Hf7TiCo4Au4 (Cm)

Hf7TiCo4Au4 was derived from Hf2CoAu (P21/m) by replacing 12.5% of the Hf by Ti in an ordered pattern.

The geometry is from r2SCAN (VASP, 450 eV cutoff) under symmetry constraints. Values from PBEsol (VASP) and the machine-learned potential SevenNet-0 follow a separate relaxation.

Computing times, on virtual CPUs of a shared Intel Xeon server
Method | k-points | One run
r2SCAN (VASP) | 5×5×5 | not given
r2SCAN (GPAW) | 5×5×5 | 13 min on 8 CPUs
PBEsol (VASP) | 5×5×5 | not given
SevenNet-0 | n/a | under 1 s on 1 CPU
One run is the wall time to compute the 16-atom cell from scratch, at fixed geometry with those k-points, plus any analysis of its bands, orbitals and charges, which differs between methods.

The properties listed below are for a state with no moment on Co. The density of states is a broadened average over interpolated bands, and can be 20% or more from the value at the Fermi level itself.

The crystal is monoclinic (Cm). Its primitive cell in POSCAR format:
Hf7TiCo4Au4
1.0
2.8216 0 6.0641
-5.5028 4.154 0.0305
-5.5028 -4.154 0.0305
Co Ti Hf Au
4 1 7 4
Direct
0.8118 0.7128 0.9628
0.7783 0.21 0.46
0.2087 0.7808 0.5442
0.2087 0.2942 0.0308
0.4072 0.5037 0.7537
0.4064 0.991 0.241
0.59 0.9841 0.7713
0.59 0.5213 0.2341
0.9124 0.4613 0.7113
0.9384 0.9739 0.2239
0.076 0.0492 0.7671
0.076 0.5171 0.2992
0.3243 0.2246 0.4746
0.2609 0.7128 0.9628
0.7055 0.2822 0.0311
0.7055 0.7811 0.5322

At 0 K, SevenNet-0 finds it unstable, with imaginary vibration at the zone centre (down to 41i cm⁻¹). Its r2SCAN energy of mixing from Hf2CoAu and Ti2CoAu in the P21/m structure is +8 meV/atom.

Property | Method and value
Formation energy (eV/atom) | r2SCAN gives −0.419, PBEsol gives −0.473, SevenNet-0 gives −0.439
Volume per atom (Å³) | r2SCAN gives 17.37, PBEsol gives 17.02, SevenNet-0 gives 17.97
Density of states within 0.4 eV of E_F (states/eV per atom) | r2SCAN gives 0.60, PBEsol gives 0.66

It has no band gap in r2SCAN.